Relaxed structures from a DFT study of interstitial Si in AlN (P63mc)

They can include metastable forms, forms that only their symmetry keeps from distorting, and reference structures, such as a clean host or a free molecule. Many lattices were held, and may come from another functional.

A supercell with the defect (36 Al, 36 N and 1 Si atoms, charge +4), relaxed in r2SCAN:
73
Lattice="9.3154 0 0 4.6577 8.0673 0 0 0 9.952" pbc="T T T"
Al 9.304 1.786 0.016
Al 7.736 4.491 0.039
Al 6.205 7.144 0.039
Al 3.11 1.778 0.052
Al 4.675 4.492 0.058
Al 10.858 4.494 0.052
N 6.217 1.793 1.874
N 9.303 1.785 1.905
N 4.639 4.47 1.95
N 7.752 4.474 1.938
N 6.199 7.164 1.938
N 9.297 7.16 1.852
N 12.424 7.176 1.875
N 3.102 1.769 1.981
N 10.847 4.49 1.98
Al 1.522 0.883 2.437
Al 4.705 0.86 2.413
Al 7.748 0.888 2.41
Al 9.289 3.565 2.437
Al 10.861 6.333 2.413
Al 3.096 3.58 2.468
Al 6.198 3.577 2.494
Al 4.644 6.269 2.493
Al 7.765 6.276 2.484
N 4.763 0.841 4.323
N 10.872 6.394 4.323
N 7.802 0.92 4.375
N 1.456 0.985 4.441
N 9.343 3.459 4.441
N 6.19 3.578 4.396
N 4.641 6.262 4.396
N 7.769 6.279 4.393
N 3.004 3.528 4.462
Al 3.251 1.676 4.697
Al 10.839 4.667 4.698
Si 9.198 1.725 4.852
Al 6.21 1.814 4.984
Al 4.645 4.475 5.005
Al 7.713 4.486 4.992
Al 6.189 7.126 4.993
Al 9.307 7.166 4.985
Al 12.438 7.161 4.983
Al 1.647 2.743 5.995
N 9.401 1.842 6.709
N 3.031 1.83 6.81
N 10.863 4.398 6.81
N 6.209 1.796 6.862
N 4.667 4.486 6.891
N 7.738 4.487 6.871
N 6.203 7.145 6.872
N 9.306 7.165 6.87
N 12.423 7.167 6.862
Al 4.663 0.892 7.459
Al 7.73 0.878 7.46
Al 6.207 3.591 7.493
Al 4.661 6.269 7.493
Al 7.754 6.269 7.484
Al 10.867 6.281 7.459
Al 1.575 0.762 7.571
Al 3.226 3.655 7.63
Al 9.21 3.672 7.571
N 4.641 0.91 9.342
N 7.781 0.908 9.325
N 10.871 6.254 9.342
N 1.551 0.893 9.405
N 6.206 3.594 9.377
N 9.311 3.587 9.404
N 4.662 6.268 9.377
N 7.751 6.268 9.368
N 3.103 3.585 9.456
Al 6.21 1.8 9.928
Al 9.303 7.164 9.917
Al 12.427 7.167 9.928

A supercell with the defect (96 Al, 96 N and 1 Si atoms, charge +4), relaxed in r2SCAN:
193
Lattice="12.4205 0 0 6.2102 10.7565 0 0 0 14.928" pbc="T T T"
Al 3.112 1.782 0.021
Al 4.663 4.485 0.012
Al 7.757 4.484 0.005
Al 10.852 4.489 0.004
Al 13.967 4.493 0.02
Al 6.209 7.165 0.005
Al 9.308 7.167 0.004
Al 7.761 9.843 0.004
N 6.229 1.797 1.891
N 9.312 1.796 1.902
N 12.408 1.785 1.906
N 4.643 4.473 1.932
N 7.754 4.481 1.911
N 10.862 4.478 1.925
N 6.205 7.164 1.911
N 9.308 7.167 1.911
N 12.399 7.182 1.882
N 15.538 7.185 1.891
N 10.867 9.836 1.882
N 7.757 9.857 1.925
N 13.972 9.859 1.896
N 17.079 9.856 1.902
N 3.111 1.771 1.989
N 13.958 4.498 1.989
Al 1.524 0.882 2.414
Al 4.723 0.851 2.412
Al 10.843 0.882 2.401
Al 12.393 3.568 2.414
Al 13.967 6.353 2.413
Al 7.768 0.89 2.472
Al 3.105 3.585 2.451
Al 6.211 3.582 2.484
Al 9.298 3.587 2.478
Al 4.655 6.278 2.484
Al 7.758 6.272 2.485
Al 10.862 6.282 2.476
Al 6.203 8.948 2.478
Al 9.319 8.955 2.476
Al 12.422 8.964 2.471
Al 15.523 8.972 2.472
N 4.765 0.823 4.325
N 13.964 6.405 4.326
N 7.789 0.894 4.38
N 10.894 0.912 4.375
N 1.452 0.99 4.438
N 12.451 3.452 4.438
N 6.185 3.575 4.392
N 9.314 3.582 4.386
N 4.636 6.258 4.392
N 7.759 6.272 4.388
N 10.883 6.26 4.386
N 6.207 8.965 4.386
N 9.31 8.985 4.386
N 12.427 8.968 4.377
N 15.536 8.988 4.38
N 3.005 3.528 4.458
Al 3.261 1.671 4.68
Al 13.945 4.678 4.683
Si 12.293 1.719 4.846
Al 6.255 1.79 4.973
Al 9.281 1.815 4.982
Al 4.663 4.485 5.002
Al 7.747 4.486 4.974
Al 10.817 4.494 4.994
Al 6.206 7.155 4.974
Al 9.307 7.166 4.97
Al 12.395 7.211 4.977
Al 15.545 7.211 4.973
Al 7.747 9.81 4.994
Al 10.889 9.818 4.977
Al 17.08 9.819 4.982
Al 13.975 9.861 4.973
Al 1.647 2.743 5.973
N 12.511 1.845 6.7
N 3.03 1.834 6.799
N 13.971 4.396 6.798
N 6.2 1.796 6.865
N 9.333 1.798 6.866
N 4.68 4.495 6.887
N 7.761 4.481 6.869
N 10.842 4.495 6.874
N 6.208 7.17 6.869
N 9.312 7.169 6.866
N 12.42 7.158 6.868
N 15.524 7.161 6.865
N 7.761 9.83 6.874
N 10.856 9.866 6.868
N 13.974 9.86 6.869
N 17.092 9.873 6.866
Al 4.675 0.888 7.462
Al 7.76 0.89 7.474
Al 10.833 0.876 7.478
Al 6.235 3.587 7.486
Al 9.289 3.592 7.487
Al 4.671 6.295 7.486
Al 7.761 6.273 7.475
Al 10.852 6.297 7.483
Al 13.974 6.294 7.462
Al 6.203 8.938 7.487
Al 9.327 8.938 7.483
Al 12.425 8.966 7.475
Al 15.519 8.964 7.474
Al 1.577 0.759 7.567
Al 3.234 3.66 7.614
Al 12.314 3.675 7.567
N 4.635 0.91 9.344
N 10.893 0.911 9.344
N 13.973 6.249 9.344
N 1.547 0.898 9.392
N 7.764 0.901 9.36
N 3.109 3.588 9.428
N 6.207 3.587 9.374
N 9.317 3.587 9.37
N 12.419 3.58 9.392
N 4.657 6.271 9.374
N 7.762 6.274 9.366
N 10.868 6.27 9.369
N 6.212 8.964 9.37
N 9.311 8.966 9.369
N 12.418 8.963 9.362
N 15.53 8.963 9.36
Al 3.111 1.786 10.017
Al 6.208 1.794 9.967
Al 9.312 1.797 9.967
Al 12.416 1.79 10.017
Al 4.682 4.496 10.015
Al 7.761 4.485 9.974
Al 10.845 4.493 9.999
Al 13.97 4.49 10.017
Al 6.212 7.167 9.974
Al 9.311 7.168 9.971
Al 12.419 7.169 9.964
Al 15.526 7.169 9.967
Al 7.761 9.835 9.999
Al 10.865 9.859 9.964
Al 13.973 9.86 9.959
Al 17.08 9.855 9.967
N 13.973 9.86 11.847
N 3.101 1.791 11.894
N 6.203 1.79 11.86
N 9.319 1.791 11.856
N 12.422 1.793 11.894
N 4.653 4.479 11.892
N 7.76 4.48 11.864
N 10.868 4.478 11.879
N 13.97 4.479 11.894
N 6.207 7.17 11.864
N 9.313 7.169 11.861
N 12.422 7.165 11.857
N 15.519 7.166 11.86
N 7.76 9.862 11.879
N 10.863 9.865 11.857
N 17.078 9.864 11.856
Al 7.762 0.892 12.44
Al 12.423 8.965 12.435
Al 15.522 8.965 12.44
Al 1.554 0.889 12.482
Al 4.662 0.892 12.468
Al 10.858 0.891 12.461
Al 3.105 3.585 12.488
Al 6.213 3.583 12.461
Al 9.309 3.584 12.457
Al 12.415 3.591 12.482
Al 4.657 6.278 12.461
Al 7.761 6.273 12.456
Al 10.864 6.279 12.454
Al 13.971 6.281 12.468
Al 6.205 8.959 12.457
Al 9.317 8.958 12.454
N 7.764 0.895 14.337
N 12.422 8.965 14.329
N 15.525 8.966 14.337
N 1.556 0.894 14.389
N 4.657 0.895 14.373
N 10.863 0.894 14.36
N 3.096 3.58 14.404
N 6.206 3.587 14.357
N 9.311 3.586 14.356
N 12.42 3.59 14.389
N 4.657 6.271 14.357
N 7.76 6.273 14.353
N 10.862 6.273 14.351
N 13.972 6.275 14.373
N 6.208 8.96 14.356
N 9.311 8.959 14.351
Al 6.223 1.795 14.919
Al 9.303 1.794 14.919
Al 12.411 1.787 14.911
Al 12.406 7.181 14.913
Al 15.534 7.181 14.919
Al 10.87 9.843 14.913
Al 17.073 9.849 14.919
Al 13.971 9.859 14.916

A supercell with the defect (36 Al, 36 N and 1 Si atoms, charge +4), relaxed in HSE06 with r2SCAN's correction to the forces for the k-mesh:
73
Lattice="9.3133 0 0 4.6567 8.0656 0 0 0 9.9491" pbc="T T T"
Al 9.302 1.786 0.015
Al 7.734 4.49 0.038
Al 6.203 7.142 0.038
Al 3.11 1.777 0.053
Al 4.674 4.491 0.058
Al 10.855 4.493 0.053
N 6.216 1.792 1.874
N 9.301 1.785 1.905
N 7.75 4.473 1.938
N 6.197 7.162 1.938
N 9.295 7.158 1.85
N 12.422 7.175 1.874
N 3.101 1.768 1.982
N 4.637 4.469 1.95
N 10.844 4.489 1.982
Al 1.521 0.883 2.436
Al 4.705 0.86 2.411
Al 7.747 0.888 2.409
Al 9.286 3.564 2.436
Al 10.858 6.333 2.411
Al 3.095 3.579 2.468
Al 6.197 3.576 2.493
Al 4.643 6.267 2.493
Al 7.763 6.274 2.483
N 4.761 0.841 4.321
N 10.87 6.392 4.321
N 7.803 0.921 4.375
N 1.455 0.988 4.443
N 9.343 3.455 4.442
N 6.188 3.578 4.396
N 4.64 6.26 4.395
N 7.767 6.278 4.392
N 3 3.525 4.464
Al 3.25 1.673 4.695
Al 10.835 4.666 4.694
Si 9.197 1.725 4.854
Al 6.21 1.813 4.982
Al 4.643 4.473 5.005
Al 7.711 4.485 4.991
Al 6.187 7.125 4.991
Al 9.305 7.165 4.984
Al 12.436 7.16 4.982
Al 1.652 2.746 5.991
N 9.401 1.842 6.702
N 3.031 1.83 6.808
N 10.862 4.397 6.808
N 6.207 1.795 6.86
N 4.665 4.485 6.889
N 7.737 4.486 6.87
N 6.202 7.145 6.87
N 9.304 7.163 6.868
N 12.42 7.165 6.86
Al 4.662 0.892 7.456
Al 7.727 0.877 7.457
Al 6.206 3.59 7.491
Al 4.66 6.268 7.491
Al 7.752 6.268 7.481
Al 10.864 6.28 7.456
Al 1.575 0.763 7.568
Al 3.225 3.654 7.63
Al 9.209 3.671 7.568
N 4.639 0.91 9.339
N 7.78 0.908 9.321
N 10.869 6.252 9.339
N 1.551 0.894 9.402
N 6.204 3.593 9.374
N 9.31 3.586 9.402
N 4.661 6.266 9.374
N 7.749 6.267 9.364
N 3.102 3.584 9.455
Al 6.209 1.8 9.924
Al 9.3 7.162 9.912
Al 12.424 7.166 9.924

A supercell with the defect (36 Al, 36 N and 1 Si atoms, charge +4), relaxed in PBEsol with r2SCAN's correction to the forces for the k-mesh:
73
Lattice="9.3391 0 0 4.6695 8.0879 0 0 0 9.9644" pbc="T T T"
Al 9.328 1.791 0.018
Al 7.756 4.502 0.039
Al 6.22 7.161 0.039
Al 3.119 1.781 0.058
Al 4.687 4.504 0.059
Al 10.884 4.506 0.057
N 9.319 7.177 1.85
N 6.233 1.798 1.874
N 9.326 1.789 1.912
N 7.769 4.486 1.943
N 6.213 7.18 1.943
N 12.457 7.194 1.875
N 3.11 1.771 1.993
N 4.649 4.481 1.956
N 10.872 4.502 1.993
Al 1.523 0.883 2.442
Al 4.721 0.86 2.411
Al 7.766 0.889 2.412
Al 9.309 3.573 2.442
Al 10.888 6.354 2.411
Al 3.104 3.589 2.474
Al 6.213 3.585 2.496
Al 4.655 6.284 2.496
Al 7.785 6.292 2.486
N 4.783 0.839 4.325
N 10.9 6.419 4.324
N 7.817 0.919 4.379
N 1.459 0.988 4.448
N 9.366 3.467 4.448
N 6.204 3.588 4.402
N 4.652 6.276 4.402
N 7.79 6.296 4.399
N 3.008 3.535 4.47
Al 3.261 1.674 4.687
Al 10.862 4.683 4.688
Si 9.219 1.728 4.858
Al 6.227 1.819 4.99
Al 4.653 4.484 5.011
Al 7.733 4.497 4.997
Al 6.205 7.145 4.997
Al 9.33 7.184 4.994
Al 12.471 7.179 4.99
Al 1.658 2.754 5.994
N 9.425 1.846 6.716
N 3.042 1.833 6.819
N 10.892 4.412 6.818
N 6.225 1.801 6.873
N 4.678 4.497 6.9
N 7.757 4.499 6.88
N 6.219 7.163 6.88
N 9.33 7.183 6.882
N 12.455 7.185 6.873
Al 4.673 0.897 7.465
Al 7.755 0.882 7.466
Al 6.223 3.6 7.501
Al 4.673 6.285 7.501
Al 7.773 6.285 7.492
Al 10.896 6.294 7.465
Al 1.58 0.766 7.581
Al 3.233 3.664 7.645
Al 9.236 3.681 7.581
N 7.803 0.911 9.337
N 1.556 0.896 9.423
N 4.652 0.914 9.355
N 6.221 3.604 9.39
N 9.336 3.596 9.423
N 4.674 6.283 9.39
N 7.77 6.284 9.38
N 10.9 6.269 9.355
N 3.11 3.593 9.478
Al 6.227 1.805 9.936
Al 9.326 7.182 9.923
Al 12.459 7.186 9.936
